Relaxed structures: Pb4Sn3S2Se5

In Pb4Sn3S2Se5, one Sn atom in 6 (next to 6 Se) was replaced by Al or Bi. All runs used one cell of 28 atoms, in which the atoms and the lattice relaxed.

Pb4Sn3S2Se5 (C2), relaxed in PBEsol (VASP):
{"group": "C2", "cell": {"a": 7.317, "b": 29.61, "c": 4.221, "beta": 125.13}, "sites": [["Pb", "2a", 0, 0.1368, 0], ["Pb", "2a", 0, 0.2839, 0], ["Pb", "2a", 0, 0.4301, 0], ["Pb", "2a", 0, 0.8613, 0], ["S", "2b", 0, 0.0668, 0.5], ["S", "2b", 0, 0.932, 0.5], ["Se", "2b", 0, 0.2113, 0.5], ["Se", "2b", 0, 0.3582, 0.5], ["Se", "2b", 0, 0.5039, 0.5], ["Se", "2b", 0, 0.6438, 0.5], ["Se", "2b", 0, 0.7854, 0.5], ["Sn", "2a", 0, 0.0001, 0], ["Sn", "2a", 0, 0.5723, 0], ["Sn", "2a", 0, 0.7143, 0]]}

Al substituting for Sn (next to 6 Se) in Pb4Sn3S2Se5 (C2), 1 in 6, relaxed in PBEsol (VASP):
28
Lattice="4.2238 5.9577 0 -4.1959 5.9379 0 -2.1119 -2.9789 14.7166" pbc="T T T"
Pb -2.098 2.969 2.042
Pb 2.112 2.979 2.055
S -2.165 5.939 2.106
S 2.193 5.957 2.106
Pb 0 0 4.058
Se -0.011 2.967 4.146
Pb 0.014 5.948 4.104
Se 0.039 8.929 4.146
Pb -2.098 2.969 6.386
Pb 2.112 2.979 6.365
Se -1.842 5.944 6.597
Se 1.869 5.952 6.597
Sn 0 0 8.411
Al 0.014 5.948 8.421
Se -4.216 2.764 8.506
Se 0.02 3.174 8.506
Se -2.333 -0.007 10.241
Se -1.863 5.945 10.241
Pb -2.098 2.969 10.655
Pb 2.112 2.979 10.67
Sn 0.014 5.948 12.532
Sn 0 0 12.59
S -4.173 2.972 12.796
S -0.023 2.966 12.796
Se -2.061 -0.006 14.513
Se -2.135 5.944 14.513
Sn -2.098 2.969 14.664
Sn 2.112 2.979 14.705

Bi substituting for Sn (next to 6 Se) in Pb4Sn3S2Se5 (C2), 1 in 6, relaxed in PBEsol (VASP):
28
Lattice="4.264 5.9942 0 -4.2642 5.9943 0 -2.132 -2.9971 14.7193" pbc="T T T"
S -2.15 5.993 2.014
S 2.15 5.996 2.014
Pb -2.132 2.997 2.062
Pb 2.132 2.997 2.064
Pb 0 0 4.018
Pb 0 5.994 4.053
Se -0.005 2.995 4.174
Se 0.005 8.993 4.174
Pb 2.132 2.997 6.347
Se -2.12 5.994 6.336
Se 2.12 5.994 6.336
Pb -2.132 2.997 6.352
Sn 0 0 8.402
Bi 0 5.994 8.419
Se -4.269 2.997 8.509
Se 0.005 2.998 8.509
Se -2.143 -0.001 10.465
Se -2.122 5.995 10.465
Pb -2.132 2.997 10.712
Pb 2.132 2.997 10.716
Sn 0 0 12.644
Sn 0 5.994 12.605
S -4.253 3.001 12.763
S -0.011 2.994 12.763
Se -2.123 0.001 14.595
Se -2.141 5.993 14.595
Sn -2.132 2.997 14.694
Sn 2.132 2.997 14.711
